Computed properties of Cd5MgS5Se (Cm)

This crystal was built from Cd5ZnS5Se (Cm; itself made from CdS by substitution) by replacing Zn by Mg.

Method
Structure relaxed by r2SCAN in the program VASP. Also run on that structure: the hybrid HSE06@PBE (GPAW). Relaxed separately: PBEsol (VASP).

Computing times, on virtual CPUs of a shared Intel Xeon server
Method | k-points | One run
r2SCAN (VASP) | 7×7×3 | not given
PBEsol (VASP) | 7×7×3 | not given
GLLB-SC (GPAW) | 7×7×3 | 3.5 min on 6 CPUs
HSE06@PBE (GPAW) | 4×4×2 | 8.1 min on 8 CPUs
One run is the wall time to compute the 12-atom cell from scratch, at fixed geometry with those k-points, plus any analysis of its bands, orbitals and charges, which differs between methods.

The formation energy's elemental references include the S8 molecule.

Structure
The crystal is monoclinic (Cm). Its primitive cell in extended XYZ format, in Å:
12
Lattice="0 -4.1701 0 -7.6847 2.085 -0.0079 2.5815 0 -9.5525" pbc="T T T"
S -6.657 -2.085 -3.282
S -4.728 -2.085 -7.054
S -0.54 -2.085 -6.559
S -1.262 -2.085 -0.747
S -4.86 0 -0.121
Mg -1.095 0 -2.053
Se -2.975 0 -3.795
Cd -5.345 0 -2.625
Cd 0.717 0 -5.806
Cd -2.804 -2.085 -5.394
Cd -0.933 -2.085 -9.079
Cd -4.553 0 -8.501

Mg has 3 S at 2.45 to 2.47 and 1 Se at 2.56 Å.

Stability
At 0 K, the machine-learned potential PET-OMat-S+D3(BJ) finds no imaginary vibration in a supercell of 24 atoms.

Properties
Band gap (eV): r2SCAN gives 1.74, HSE06@PBE gives 2.13, PBEsol gives 1.20
Formation energy (eV/atom): r2SCAN gives −0.925, PBEsol gives −0.735
Volume per atom (Å³): r2SCAN gives 25.52, PBEsol gives 24.97
Harmonic-mean electron mass (m_e): r2SCAN gives 0.173, PBEsol gives 0.136
Harmonic-mean hole mass (m_e): r2SCAN gives 0.49, PBEsol gives 0.39

In r2SCAN the gap is direct; the valence edge is mainly S p and Se p; the conduction edge is mainly Cd s and S s.